Relaxed structures: Al2B2N3P

In Al2B2N3P, every P atom was replaced by As or Sb. Each began in the structure of Al2B2N3P, and the atoms and the lattice relaxed within its symmetry.

Al2B2N3P (P-6m2), unstable to distortion according to a learned potential, relaxed in rVV10:
{"group": "P-6m2", "cell": {"a": 3.226, "c": 13.979}, "sites": [["Al", "1a", 0, 0, 0], ["Al", "1b", 0, 0, 0.5], ["B", "2g", 0, 0, 0.255], ["N", "1f", "2/3", "1/3", 0.5], ["N", "2h", "1/3", "2/3", 0.255], ["P", "1e", "2/3", "1/3", 0]]}

Al2B2N3As (P-6m2), unstable to distortion according to a learned potential, relaxed in rVV10:
{"group": "P-6m2", "cell": {"a": 3.308, "c": 13.843}, "sites": [["Al", "1a", 0, 0, 0], ["Al", "1b", 0, 0, 0.5], ["As", "1e", "2/3", "1/3", 0], ["B", "2g", 0, 0, 0.2574], ["N", "1f", "2/3", "1/3", 0.5], ["N", "2h", "1/3", "2/3", 0.2571]]}

Al2B2N3As (P-6m2), held on the lattice of Al2B2N3P, relaxed in rVV10:
{"group": "P-6m2", "cell": {"a": 3.226, "c": 13.977}, "sites": [["Al", "1a", 0, 0, 0], ["Al", "1b", 0, 0, 0.5], ["As", "1e", "2/3", "1/3", 0], ["B", "2g", 0, 0, 0.2558], ["N", "1f", "2/3", "1/3", 0.5], ["N", "2h", "1/3", "2/3", 0.2556]]}
